Relaxed structures: AlB5P6

In AlB5P6 at 2 GPa, every Al atom was replaced by Sc, In or Sb. Each began in the structure of AlB5P6, and the atoms and the lattice relaxed at 2 GPa within its symmetry.

ScB5P6 (P-62m), at 2 GPa, relaxed in PBE+D3(BJ) (GPAW):
{"group": "P-62m", "cell": {"a": 5.873, "c": 6.126}, "sites": [["B", "2d", "1/3", "2/3", 0.5], ["B", "3f", 0, 0.3371, 0], ["P", "1a", 0, 0, 0], ["P", "2c", "1/3", "2/3", 0], ["P", "3g", 0, 0.6013, 0.5], ["Sc", "1b", 0, 0, 0.5]]}

InB5P6 (P-62m), at 2 GPa, relaxed in PBE+D3(BJ) (GPAW):
{"group": "P-62m", "cell": {"a": 5.822, "c": 6.597}, "sites": [["B", "2d", "1/3", "2/3", 0.5], ["B", "3f", 0, 0.336, 0], ["In", "1b", 0, 0, 0.5], ["P", "1a", 0, 0, 0], ["P", "2c", "1/3", "2/3", 0], ["P", "3g", 0, 0.6055, 0.5]]}

SbB5P6 (P-62m), at 2 GPa, relaxed in PBE+D3(BJ) (GPAW):
{"group": "P-62m", "cell": {"a": 5.834, "c": 6.35}, "sites": [["B", "2d", "1/3", "2/3", 0.5], ["B", "3f", 0, 0.3371, 0], ["P", "1a", 0, 0, 0], ["P", "2c", "1/3", "2/3", 0], ["P", "3g", 0, 0.595, 0.5], ["Sb", "1b", 0, 0, 0.5]]}
